Triclinic H2AlBr5 from first principles

H2AlBr5 was built from H2GaBr5 (P1) by replacing Ga by Al.

How was it computed?
Structure relaxed by r2SCAN+D3(BJ) in our DFT code. Relaxed separately: the hybrid HSE06+D3(BJ) (our DFT code) and rVV10 (our DFT code).

Computing times, on virtual CPUs of a shared AMD EPYC server
Method | k-points | One run
r2SCAN+D3(BJ) (our DFT code) | 5×4×4 | 46 s on 1 CPU
rVV10 (our DFT code) | 5×4×4 | 32 s on 1 CPU
r2SCAN+rVV10 (VASP) | 5×4×4 | not given
MGGAC (VASP) | 5×4×4 | not given
DD-r2SCANH (our DFT code) | 3×2×2 | 50 s on 1 CPU
HSE06+D3(BJ) (our DFT code) | 3×3×3 | 55 s on 1 CPU
One run is the wall time to compute the 8-atom cell from scratch, at fixed geometry with those k-points, plus any analysis of its bands, orbitals and charges, which differs between methods. One run of DD-r2SCANH (our DFT code) leaves out the run for its permittivity. Semilocal runs correct the energies, forces and stresses of HSE06+D3(BJ) (our DFT code) for a coarse k-mesh, and a single run's time leaves them out.

The formation energy's elemental references include the Br2 molecule. HSE06+D3(BJ) (our DFT code): In tests on layered crystals, this functional made a layer's own lattice about 1% too small, and put the layers about 3% too close. The HSE06+D3(BJ) k-mesh is coarse, which can put its gap about 0.05 eV off.

Where are the atoms?
Triclinic, P1 (No. 1), with a = 5.432 Å, b = 6.804 Å, c = 6.885 Å, α = 82.9°, β = 67.7°, γ = 68.9°
H (0.561, 0.388, 0.388), (0.556, 0.074, 0.791)
Al (0.001, 0.988, 0.003)
Br (0.685, 0.252, 0.871), (0.270, 0.510, 0.498), (0.885, 0.695, 0.071), (0.450, 0.915, 0.712), (0.042, 0.123, 0.270)

Al has 4 Br at 2.25 to 2.43 Å.

What does the calculation predict?
Property | r2SCAN+D3(BJ) | HSE06+D3(BJ) | rVV10
Band gap (eV) | 4.89 | 5.54 | 3.71
Formation energy (eV/atom) | −0.915 | −0.902 | −0.870
Volume per atom (Å³) | 27.45 | 26.89 | 26.62
Bulk modulus (GPa) | n/a | 7 | 9
Harmonic-mean electron mass (m_e) | 0.430 | 0.403 | 0.377
Shear modulus (GPa) | n/a | 5 | 6

In r2SCAN+D3(BJ) the gap is nearly direct; the valence edge is mainly Br p; the conduction edge is mainly Al s, Br p and H s. The hybrid DD-r2SCANH in our DFT code disagrees on the band gap, giving 7.26 eV.

What is known of its stability?
At 0 K, r2SCAN+D3(BJ) finds no imaginary vibration at the zone centre, though the machine-learned potential PET-OMat-S+D3(BJ) finds almost no stiffness against one strain.